Triclinic BeZnSi2Sb3P from first principles

BeZnSi2Sb3P was derived from BeZnSi2P4 (I-4) by replacing 75% of the P by Sb in an ordered pattern.

PBEsol: plane-wave DFT, gave the structure
HSE06: hybrid DFT, relaxed for itself
PET-OMat-S: machine-learned potential, relaxed for itself

Computing times, on virtual CPUs of a shared AMD EPYC server
Method | k-points | One run
PBEsol | 7×7×7 | 3 min on 1 CPU
r2SCAN | 7×7×7 | 2.5 min on 1 CPU
LC-ωPBE | 3×3×3 | 1.7 min on 1 CPU
HSE06 | 3×3×3 | 75 s on 1 CPU
PET-OMat-S | n/a | under 1 s on 1 CPU
One run is the wall time to compute the 8-atom cell from scratch, at fixed geometry with those k-points, plus any analysis of its bands, orbitals and charges, which differs between methods. Semilocal runs correct the energies, forces and stresses of LC-ωPBE and HSE06 for a coarse k-mesh, and a single run's time leaves them out.

Spin-orbit coupling is left out of the properties listed below, though the crystal holds Sb. The formation energy's elemental references include orthorhombic P. The HSE06 k-mesh is coarse, which can put its gap about 0.05 eV off.

The crystal is triclinic (P1). Its primitive cell in POSCAR format:
BeZnSi2Sb3P
1.0
-2.8817 2.8186 5.6696
2.8499 -2.8842 5.6867
2.892 2.8945 -5.7028
Be Si Sb P Zn
1 2 3 1 1
Direct
0.0138 0.9669 0.0002
0.4746 0.5158 0.0018
0.7758 0.2785 0.5414
0.6406 0.1258 0.0089
0.8864 0.8846 0.53
0.3561 0.3596 0.477
0.118 0.6318 0.989
0.2348 0.737 0.4519

At 0 K, PBEsol finds no imaginary vibration at the zone centre. Its PBEsol energy of mixing from BeZnSi2P4 and BeZnSi2Sb4 in the I-4 structure is +28 meV/atom.

Band gap (eV): PBEsol gives 0.56, HSE06 gives 1.21
Formation energy (eV/atom): PBEsol gives 0.001, HSE06 gives −0.075, PET-OMat-S gives −0.010
Volume per atom (Å³): PBEsol gives 23.28, HSE06 gives 23.62, PET-OMat-S gives 24.16
Bulk modulus (GPa): PBEsol gives 66, PET-OMat-S gives 61

In PBEsol the gap is indirect; the conduction edge is mainly Sb p and Si s. LC-ωPBE typically makes a semiconductor's gap 4.5 eV too wide. The hybrid LC-ωPBE in a DFT program disagrees on the band gap, giving 5.32 eV.